Relaxed structures: HfTaSnSe6

Sheets with different numbers of layers were taken from layered HfTaSnSe6, stacked as in the bulk. Each sheet stands free in vacuum, and its atoms and in-plane lattice relaxed.

A sheet of HfTaSnSe6 (Cm), 1 layer, relaxed in r2SCAN+D3(BJ):
9
Lattice="3.6826 0 0 -1.8413 9.8823 0 0 0 16.272" pbc="T T F"
Se 0 2.268 6.524
Se 1.841 5.527 6.523
Se 0 8.616 6.619
Hf 1.841 3.343 8.082
Ta 0 6.494 8.111
Sn 0 0.031 8.154
Se 1.841 7.556 9.628
Se 1.841 1.23 9.72
Se 0 4.463 9.69

A sheet of HfTaSnSe6 (Cm), 1 layer, relaxed in rVV10:
9
Lattice="3.7383 0 0 -1.8692 10.092 0 0 0 16.272" pbc="T T F"
Se 0 2.352 6.487
Se 1.869 5.643 6.503
Se 0 8.749 6.586
Hf 1.869 3.409 8.076
Ta 0 6.633 8.113
Sn 0 0.041 8.162
Se 0 4.553 9.704
Se 1.869 7.682 9.657
Se 1.869 1.306 9.764

A sheet of HfTaSnSe6 (Cm), 2 layers, relaxed in r2SCAN+D3(BJ):
18
Lattice="3.6804 0 0 -1.8402 9.8793 0 0 0 22.3673" pbc="T T F"
Se 0 2.272 6.474
Se 1.84 5.526 6.498
Se 0 8.591 6.575
Hf 1.84 3.336 8.045
Sn 0 0.028 8.078
Ta 0 6.471 8.102
Se 1.84 7.555 9.593
Se 1.84 1.216 9.664
Se 0 4.441 9.66
Se 0 8.848 12.638
Se 1.84 5.599 12.682
Se 0 2.084 12.753
Hf 0 6.687 14.231
Ta 1.84 9.834 14.205
Sn 1.84 3.366 14.32
Se 1.84 0.999 15.746
Se 1.84 7.815 15.821
Se 0 4.574 15.875

A sheet of HfTaSnSe6 (Cm), 2 layers, relaxed in rVV10:
18
Lattice="3.7392 0 0 -1.8696 10.1028 0 0 0 22.3673" pbc="T T F"
Se 0 2.375 6.454
Se 1.87 5.658 6.514
Se 0 8.731 6.563
Sn 0 0.047 8.077
Hf 1.87 3.412 8.063
Ta 0 6.615 8.154
Se 1.87 1.289 9.721
Se 0 4.537 9.708
Se 1.87 7.701 9.651
Se 1.87 5.75 12.635
Se 0 9.032 12.581
Se 0 2.082 12.686
Hf 0 6.829 14.214
Ta 1.87 10.061 14.153
Sn 1.87 3.446 14.33
Se 1.87 0.971 15.739
Se 1.87 7.994 15.806
Se 0 4.726 15.911
